Crystal record: Ta2Ir (I4/mcm)

This crystal was modelled from Ta2Ni (I4/mcm) by replacing Ni by Ir.

How was it computed?
VASP relaxed the cell in PBE, with PBE PAW potentials (Ta_pv, Ir), a 450 eV cutoff, Gaussian smearing of 0.1 eV. A copy was also relaxed with the machine-learned potential PET-OMat-S.

Computing times, on virtual CPUs of a shared server
Method | k-points | Work | Runs | Total CPU time
PBE (VASP) | 9×9×9 | 6 cells of 6 atoms, relaxed, some with phonons and elastic constants | 60 | 11 h
MS2 (VASP) | 9×9×9 | 6 cells of 6 atoms, fixed geometry | 19 | 2 h
PET-OMat-S | n/a | 6 cells of 6 atoms, relaxed, some with phonons and elastic constants | 54 | 0.4 min
This crystal was computed as one of a series. A total includes any relaxation, mostly from another method's geometry, and further runs for band edges, spin states, other properties or references, whose cells and meshes can differ.

The density of states is a broadened average over interpolated bands, and can be 20% or more from the value at the Fermi level itself.

Where are the atoms?
data_Ta2Ir
_symmetry_space_group_name_H-M 'I4/mcm'
_symmetry_Int_Tables_number 140
_cell_length_a 6.334
_cell_length_b 6.334
_cell_length_c 5.268
_cell_angle_alpha 90
_cell_angle_beta 90
_cell_angle_gamma 90
loop_
_atom_site_label
_atom_site_fract_x
_atom_site_fract_y
_atom_site_fract_z
Ir1 0 0 0.25
Ta1 0.3432 0.1568 0

What does the calculation predict?
Formation energy (eV/atom): PBE gives −0.420, PET-OMat-S gives −0.427
Volume per atom (Å³): PBE gives 17.61, PET-OMat-S gives 17.65
Bulk modulus (GPa): PBE gives 243, PET-OMat-S gives 234
Density of states at E_F (states/eV per atom): PBE gives 0.86
Shear modulus (GPa): PBE gives 77, PET-OMat-S gives 70
Debye temperature from elasticity (K): PBE gives 271, PET-OMat-S gives 259
Highest phonon at Γ (cm⁻¹): PBE gives 254, PET-OMat-S gives 247

It has no band gap in PBE, and the states at the Fermi level are mainly Ta d.

What is known of its stability?
At 0 K, PBE finds no imaginary vibration at the zone centre.